Orthorhombic Mg3Zn9Al2 from first principles

The starting structure is a calculated one from the Alexandria database (agm005605149).

We optimised the atoms and lattice with plane-wave r2SCAN in our DFT code, keeping the symmetry. For comparison we relaxed it with PBEsol (our DFT code) and the machine-learned potential MACE-MPA-0.

Computing times, on virtual CPUs of a shared AMD EPYC server
Method | k-points | One run
r2SCAN (our DFT code) | 8×8×8 | 1.9 min on 2 CPUs
r2SCAN (VASP) | 8×8×8 | not given
PBEsol (our DFT code) | 8×8×8 | 2.4 min on 1 CPU
r2SCAN (our DFT code, second run) | 8×8×8 | 3.2 min on 4 CPUs
HSE06 (our DFT code) | 8×8×8 | 2.6 min on 16 CPUs
HSE12s (our DFT code) | 8×8×8 | 1.9 min on 16 CPUs
MACE-MPA-0 | n/a | under 1 s on 1 CPU
One run is the wall time to compute the 14-atom cell from scratch, at fixed geometry with those k-points, plus any analysis of its bands, orbitals and charges, which differs between methods.

The density of states is a broadened average over interpolated bands, and can be 20% or more from the value at the Fermi level itself.

The crystal is orthorhombic, Immm (No. 71), with a = 4.141 Å, b = 9.473 Å, c = 11.706 Å. Its sites are Mg 2a (0, 0, 0), 4i (0, 0, 0.2772); Al 4h (0, 0.162, 1/2); Zn 2d (0, 1/2, 0), 8l (0, 0.282, 0.1468), 8l (0, 0.370, 0.3585).

Property | r2SCAN | PBEsol | MACE-MPA-0
Formation energy (eV/atom) | −0.032 | −0.029 | −0.034
Volume per atom (Å³) | 16.40 | 16.29 | 16.99
Bulk modulus (GPa) | n/a | n/a | 57
Density of states within 0.4 eV of E_F (states/eV per atom) | 0.28 | 0.30 | n/a
Highest phonon at Γ (cm⁻¹) | n/a | 284 | 254

It has no band gap in r2SCAN. It has none in HSE06 or HSE12s either.

At 0 K, MACE-MPA-0 finds no imaginary vibration in a supercell of 28 atoms.